Crystal record: Li2TlAsSe4 (I-42m)

This crystal was built from Li2TlAsS4 (I-42m) by replacing S by Se.

Method
Structure relaxed by PBEsol in the program VASP. Relaxed separately: the hybrid HSE06 (VASP) and the machine-learned potential SevenNet-0.

Computing times, on virtual CPUs of a shared AMD EPYC server
Method | k-points | One run
PBEsol (VASP) | 5×5×5 | not given
r2SCAN (GPAW) | 5×5×5 | 2.9 min on 2 CPUs
MS-PBEl (VASP) | 5×5×5 | not given
HSE06 (VASP) | 3×3×3 | not given
SCAN0 (VASP) | 3×3×3 | not given
SevenNet-0 | n/a | under 1 s on 1 CPU
One run is the wall time to compute the 8-atom cell from scratch, at fixed geometry with those k-points, plus any analysis of its bands, orbitals and charges, which differs between methods. Semilocal runs correct the energies, forces and stresses of HSE06 (VASP) and SCAN0 (VASP) for a coarse k-mesh, and a single run's time leaves them out.

Spin-orbit coupling is left out of the properties listed below, though the crystal holds Tl. The HSE06 k-mesh is coarse, which can put its gap about 0.05 eV off.

Structure
The crystal is tetragonal (I-42m). Its primitive cell in extended XYZ format, in Å:
8
Lattice="-3.4596 -4.0598 -3.4596 3.4596 -4.0598 3.4596 -3.4596 4.0598 3.4596" pbc="T T T"
Li -3.46 -2.03 0
Li 0 -2.03 3.46
Se -1.389 -2.774 1.389
Se 1.389 -5.345 1.389
Se -2.07 1.285 2.07
Se -1.389 -5.345 -1.389
As 0 -4.06 0
Tl 0 0 0

Properties
Property | PBEsol | HSE06 | SevenNet-0
Band gap (eV) | 0.73 | 1.62 | n/a
Formation energy (eV/atom) | −0.552 | −0.672 | −0.599
Volume per atom (Å³) | 24.30 | 25.86 | 25.76
Bulk modulus (GPa) | 27 | n/a | 18
Harmonic-mean electron mass (m_e) | 0.707 | 0.885 | n/a
Harmonic-mean hole mass (m_e) | 0.42 | n/a | n/a

In PBEsol the gap is indirect; the valence edge is mainly Se p and Tl s; the conduction edge is mainly Se p and As s. r2SCAN in the program GPAW disagrees on the harmonic-mean electron mass, giving 1.796 m_e. SCAN0 typically makes a semiconductor's gap 0.7 eV too wide. The hybrid SCAN0 in the program VASP disagrees on the band gap, giving 2.68 eV.

Stability
At 0 K, PBEsol finds no imaginary vibration at the zone centre.